Relaxed structures: GaAlP2

In GaAlP2, every P atom was replaced by As or Sb. Each began in the structure of GaAlP2, and the atoms and the lattice relaxed within its symmetry.

GaAlP2 (P21/m), relaxed in r2SCAN-L (VASP):
{"group": "P2_1/m", "cell": {"a": 6.662, "b": 3.849, "c": 6.813, "beta": 108.96}, "sites": [["Al", "2e", 0.1824, 0.75, 0.2976], ["Ga", "2e", 0.3125, 0.75, 0.6869], ["P", "2e", 0.1945, 0.25, 0.8272], ["P", "2e", 0.3086, 0.25, 0.1704]]}

GaAlAs2 (P21/m), relaxed in LDA (Quantum ESPRESSO):
{"group": "P2_1/m", "cell": {"a": 6.882, "b": 3.983, "c": 7.013, "beta": 109.03}, "sites": [["Al", "2e", 0.1848, 0.75, 0.3051], ["As", "2e", 0.1915, 0.25, 0.8148], ["As", "2e", 0.3146, 0.25, 0.1836], ["Ga", "2e", 0.309, 0.75, 0.6796]]}

GaAlAs2 (P21/m), relaxed in r2SCAN-L (VASP):
{"group": "P2_1/m", "cell": {"a": 6.966, "b": 4.027, "c": 7.095, "beta": 109.08}, "sites": [["Al", "2e", 0.184, 0.75, 0.3025], ["As", "2e", 0.1909, 0.25, 0.8146], ["As", "2e", 0.3132, 0.25, 0.1823], ["Ga", "2e", 0.3088, 0.75, 0.6771]]}

GaAlSb2 (P21/m), relaxed in r2SCAN-L (VASP):
{"group": "P2_1/m", "cell": {"a": 7.548, "b": 4.369, "c": 7.595, "beta": 109.35}, "sites": [["Al", "2e", 0.1876, 0.75, 0.318], ["Ga", "2e", 0.3055, 0.75, 0.6677], ["Sb", "2e", 0.1882, 0.25, 0.8021], ["Sb", "2e", 0.3184, 0.25, 0.1983]]}

GaAlAs2 (P21/m), held on the lattice of GaAlP2, relaxed in PBEsol (VASP):
{"group": "P2_1/m", "cell": {"a": 6.646, "b": 3.842, "c": 6.808, "beta": 108.95}, "sites": [["Al", "2e", 0.182, 0.75, 0.2989], ["As", "2e", 0.1958, 0.25, 0.7818], ["As", "2e", 0.2862, 0.25, 0.1507], ["Ga", "2e", 0.3424, 0.75, 0.6704]]}

GaAlAs2 (P21/m), held on the lattice of GaAlP2, relaxed in LDA (Quantum ESPRESSO):
{"group": "P2_1/m", "cell": {"a": 6.594, "b": 3.812, "c": 6.753, "beta": 108.95}, "sites": [["Al", "2e", 0.1865, 0.75, 0.3084], ["As", "2e", 0.1898, 0.25, 0.8361], ["As", "2e", 0.3376, 0.25, 0.2062], ["Ga", "2e", 0.2824, 0.75, 0.6796]]}

GaAlAs2 (P21/m), held on the lattice of GaAlP2, relaxed in r2SCAN-L (VASP):
{"group": "P2_1/m", "cell": {"a": 6.662, "b": 3.849, "c": 6.812, "beta": 108.96}, "sites": [["Al", "2e", 0.187, 0.75, 0.3014], ["As", "2e", 0.1892, 0.25, 0.8062], ["As", "2e", 0.3113, 0.25, 0.175], ["Ga", "2e", 0.3127, 0.75, 0.6732]]}
